Crystal record: Pd2InAl3 (Fmm2)

This crystal was modelled from Cu2InAl3 (Fmm2; itself made from Al2Cu by substitution) by replacing Cu by Pd.

We optimised the atoms and lattice with plane-wave PBEsol in Quantum ESPRESSO, keeping the symmetry. For comparison we relaxed it with the machine-learned potential MACE-MPA-0.

Computing times, on virtual CPUs of a shared server
Method | k-points | One run
PBEsol (Quantum ESPRESSO) | 10×10×10 | 2.6 min on 8 CPUs
MACE-MPA-0 | n/a | under 1 s on 1 CPU
One run is the wall time to compute the 6-atom cell from scratch, at fixed geometry with those k-points, plus any analysis of its bands, orbitals and charges, which differs between methods.

The density of states is a broadened average over interpolated bands, and can be 20% or more from the value at the Fermi level itself.

The crystal is orthorhombic (Fmm2). Its primitive cell in extended XYZ format, in Å:
6
Lattice="0 4.4384 4.2234 2.7032 0 4.2234 2.7032 4.4384 0" pbc="T T T"
Al 2.703 7.437 4.17
Al 2.703 1.44 4.17
Al 2.703 4.438 5.782
Pd 1.352 2.219 2.017
Pd 4.055 6.658 6.241
In 2.703 4.438 2.96

At 0 K, MACE-MPA-0 finds no imaginary vibration in a supercell of 48 atoms.

Property | Method and value
Formation energy (eV/atom) | PBEsol gives −0.486, MACE-MPA-0 gives −0.486
Volume per atom (Å³) | PBEsol gives 16.89, MACE-MPA-0 gives 17.22
Bulk modulus (GPa) | MACE-MPA-0 gives 97
Density of states at E_F (states/eV per atom) | PBEsol gives 0.40

It has no band gap in PBEsol. Local-orbital vdW-DF in the program SIESTA disagrees on the volume per atom, giving 18.59 Å³.